Relaxed structures: TiSn3S8

One point defect at a time was put into TiSn3S8: S vacancy (next to 3 Sn); Sn vacancy; Sn interstitial. The perfect cell has 24 atoms. Its lattice was held, and the atoms relaxed.

A neutral S vacancy (next to 3 Sn) in TiSn3S8 (R-3m), 24-atom cell, relaxed in PBEsol (Quantum ESPRESSO):
23
Lattice="-7.3237 0 0 -3.6619 -6.3425 0 0 4.2283 11.4795" pbc="T T T"
Sn -7.305 -6.099 0.465
S -3.678 -4.203 1.288
S -1.792 -1.376 1.655
S -5.525 -1.348 1.65
Ti -3.674 -2.47 2.826
S -3.666 -0.19 4.043
S -5.411 -3.251 4.314
S -9.255 -3.25 4.315
S -7.331 -0.056 4.268
Sn -5.459 -1.035 5.667
Sn -1.876 -1.036 5.671
Sn -7.331 2.085 5.844
S -7.33 -2.104 7.203
S -3.67 -2.031 7.197
S -5.58 0.965 7.267
S -1.753 0.964 7.272
Ti -7.325 -0.251 8.584
S -7.329 2.092 9.858
S -5.559 -0.855 10.046
S -3.659 2.581 10.015
S -9.081 -0.869 10.059
Sn -5.394 1.319 11.235
Sn -1.936 1.303 11.235

A neutral Sn vacancy in TiSn3S8 (R-3m), 24-atom cell, relaxed in PBEsol (Quantum ESPRESSO):
{"group": "C2/m", "cell": {"a": 12.685, "b": 7.324, "c": 12.233, "beta": 110.22}, "sites": [["S", "4i", 0.1133, 0.5, 0.3657], ["S", "4i", 0.1208, 0.5, 0.8719], ["S", "4i", 0.1405, 0, 0.8695], ["S", "4i", 0.1861, 0, 0.3566], ["S", "8j", 0.1165, 0.1406, 0.6153], ["S", "8j", 0.1268, 0.2476, 0.1309], ["Sn", "2b", 0, 0.5, 0], ["Sn", "4e", 0.25, 0.25, 0], ["Sn", "4f", 0.25, 0.25, 0.5], ["Ti", "4i", 0.2187, 0.5, 0.2432]]}

A neutral Sn interstitial in TiSn3S8 (R-3m), 24-atom cell, relaxed in PBEsol (Quantum ESPRESSO):
{"group": "C2/m", "cell": {"a": 12.685, "b": 7.324, "c": 12.233, "beta": 110.22}, "sites": [["S", "4i", 0.1175, 0.5, 0.8801], ["S", "4i", 0.1216, 0, 0.3823], ["S", "4i", 0.1217, 0, 0.8902], ["S", "4i", 0.1317, 0.5, 0.3775], ["S", "8j", 0.1192, 0.234, 0.6221], ["S", "8j", 0.1196, 0.2538, 0.1098], ["Sn", "2d", 0, 0.5, 0.5], ["Sn", "4i", 0.2467, 0.5, 0.2242], ["Sn", "8j", 0.0048, 0.245, 0.2442], ["Ti", "2b", 0, 0.5, 0], ["Ti", "2c", 0, 0, 0.5]]}
